Relaxed structures: W4S6TeSe

In W4S6TeSe, every W atom was replaced by Nb, Mo or Sn. Each began in the structure of W4S6TeSe, and the atoms and the lattice relaxed within its symmetry.

Nb4S6TeSe (Pm), relaxed in rev-vdW-DF2 (VASP):
{"group": "Pm", "cell": {"a": 5.855, "b": 3.348, "c": 12.676, "beta": 99.25}, "sites": [["Nb", "1a", 0.0016, 0, 0.9941], ["Nb", "1a", 0.5118, 0, 0.5183], ["Nb", "1b", 0.0001, 0.5, 0.5193], ["Nb", "1b", 0.4906, 0.5, 0.9933], ["S", "1a", 0.219, 0, 0.6381], ["S", "1a", 0.6224, 0, 0.8707], ["S", "1a", 0.7074, 0, 0.1162], ["S", "1b", 0.1188, 0.5, 0.8687], ["S", "1b", 0.2061, 0.5, 0.1196], ["S", "1b", 0.7101, 0.5, 0.6397], ["Se", "1a", 0.1273, 0, 0.3813], ["Te", "1b", 0.6221, 0.5, 0.3528]]}

Mo4S6TeSe (Pm), relaxed in r2SCAN+D3(BJ) (VASP):
{"group": "Pm", "cell": {"a": 5.587, "b": 3.23, "c": 12.795, "beta": 98.37}, "sites": [["Mo", "1a", 0.5029, 0, 0.5176], ["Mo", "1a", 0.9978, 0, 0.9927], ["Mo", "1b", 0.0086, 0.5, 0.517], ["Mo", "1b", 0.4975, 0.5, 0.993], ["S", "1a", 0.2115, 0, 0.6379], ["S", "1a", 0.6237, 0, 0.8715], ["S", "1a", 0.7054, 0, 0.1138], ["S", "1b", 0.1239, 0.5, 0.8715], ["S", "1b", 0.2039, 0.5, 0.1142], ["S", "1b", 0.7127, 0.5, 0.6356], ["Se", "1a", 0.1278, 0, 0.3828], ["Te", "1b", 0.6217, 0.5, 0.3645]]}

Mo4S6TeSe (Pm), relaxed in rev-vdW-DF2 (VASP):
{"group": "Pm", "cell": {"a": 5.587, "b": 3.231, "c": 12.785, "beta": 98.37}, "sites": [["Mo", "1a", 0.5034, 0, 0.518], ["Mo", "1a", 0.9976, 0, 0.9925], ["Mo", "1b", 0.0087, 0.5, 0.5173], ["Mo", "1b", 0.4972, 0.5, 0.9928], ["S", "1a", 0.2122, 0, 0.6394], ["S", "1a", 0.623, 0, 0.8702], ["S", "1a", 0.7056, 0, 0.1149], ["S", "1b", 0.1234, 0.5, 0.8701], ["S", "1b", 0.204, 0.5, 0.1153], ["S", "1b", 0.7133, 0.5, 0.6372], ["Se", "1a", 0.1276, 0, 0.3815], ["Te", "1b", 0.6214, 0.5, 0.3631]]}

Sn4S6TeSe (Pm), relaxed in r2SCAN+D3(BJ) (VASP):
{"group": "Pm", "cell": {"a": 6.545, "b": 3.704, "c": 12.741, "beta": 91.78}, "sites": [["S", "1a", 0.5794, 0, 0.119], ["S", "1a", 0.9003, 0, 0.8937], ["S", "1a", 0.9167, 0, 0.3754], ["S", "1b", 0.0736, 0.5, 0.1232], ["S", "1b", 0.3923, 0.5, 0.8951], ["S", "1b", 0.4678, 0.5, 0.3426], ["Se", "1a", 0.2073, 0, 0.6093], ["Sn", "1a", 0.2345, 0, 0.0102], ["Sn", "1a", 0.285, 0, 0.413], ["Sn", "1b", 0.7381, 0.5, 0.0057], ["Sn", "1b", 0.9231, 0.5, 0.533], ["Te", "1b", 0.6192, 0.5, 0.6678]]}

Sn4S6TeSe (Pm), relaxed in rev-vdW-DF2 (VASP):
{"group": "Pm", "cell": {"a": 6.595, "b": 3.728, "c": 12.484, "beta": 91.67}, "sites": [["S", "1a", 0.5859, 0, 0.1213], ["S", "1a", 0.9073, 0, 0.8866], ["S", "1a", 0.9164, 0, 0.3694], ["S", "1b", 0.0769, 0.5, 0.127], ["S", "1b", 0.3981, 0.5, 0.8888], ["S", "1b", 0.473, 0.5, 0.3428], ["Se", "1a", 0.1961, 0, 0.6155], ["Sn", "1a", 0.2384, 0, 0.0104], ["Sn", "1a", 0.2836, 0, 0.4138], ["Sn", "1b", 0.7444, 0.5, 0.0038], ["Sn", "1b", 0.9116, 0.5, 0.532], ["Te", "1b", 0.6055, 0.5, 0.6766]]}

Sn4S6TeSe (Pm), held on the lattice of W4S6TeSe, relaxed in r2SCAN+D3(BJ) (VASP):
{"group": "Pm", "cell": {"a": 5.584, "b": 3.228, "c": 12.906, "beta": 98.27}, "sites": [["S", "1a", 0.0919, 0, 0.6386], ["S", "1a", 0.7016, 0, 0.8742], ["S", "1a", 0.7927, 0, 0.2178], ["S", "1b", 0.0745, 0.5, 0.0886], ["S", "1b", 0.236, 0.5, 0.825], ["S", "1b", 0.6592, 0.5, 0.6849], ["Se", "1a", 0.1872, 0, 0.3768], ["Sn", "1a", 0.1169, 0, 0.9445], ["Sn", "1a", 0.4602, 0, 0.5657], ["Sn", "1b", 0.6135, 0.5, 0.0147], ["Sn", "1b", 0.8927, 0.5, 0.4991], ["Te", "1b", 0.5111, 0.5, 0.2823]]}

Sn4S6TeSe (Pm), held on the lattice of W4S6TeSe, relaxed in rev-vdW-DF2 (VASP):
{"group": "Pm", "cell": {"a": 5.588, "b": 3.232, "c": 12.9, "beta": 98.28}, "sites": [["S", "1a", 0.0854, 0, 0.6435], ["S", "1a", 0.7024, 0, 0.872], ["S", "1a", 0.8045, 0, 0.2131], ["S", "1b", 0.0754, 0.5, 0.0929], ["S", "1b", 0.2349, 0.5, 0.8173], ["S", "1b", 0.663, 0.5, 0.6905], ["Se", "1a", 0.1799, 0, 0.3749], ["Sn", "1a", 0.1236, 0, 0.9446], ["Sn", "1a", 0.456, 0, 0.5683], ["Sn", "1b", 0.6111, 0.5, 0.0173], ["Sn", "1b", 0.8875, 0.5, 0.4962], ["Te", "1b", 0.5138, 0.5, 0.2817]]}
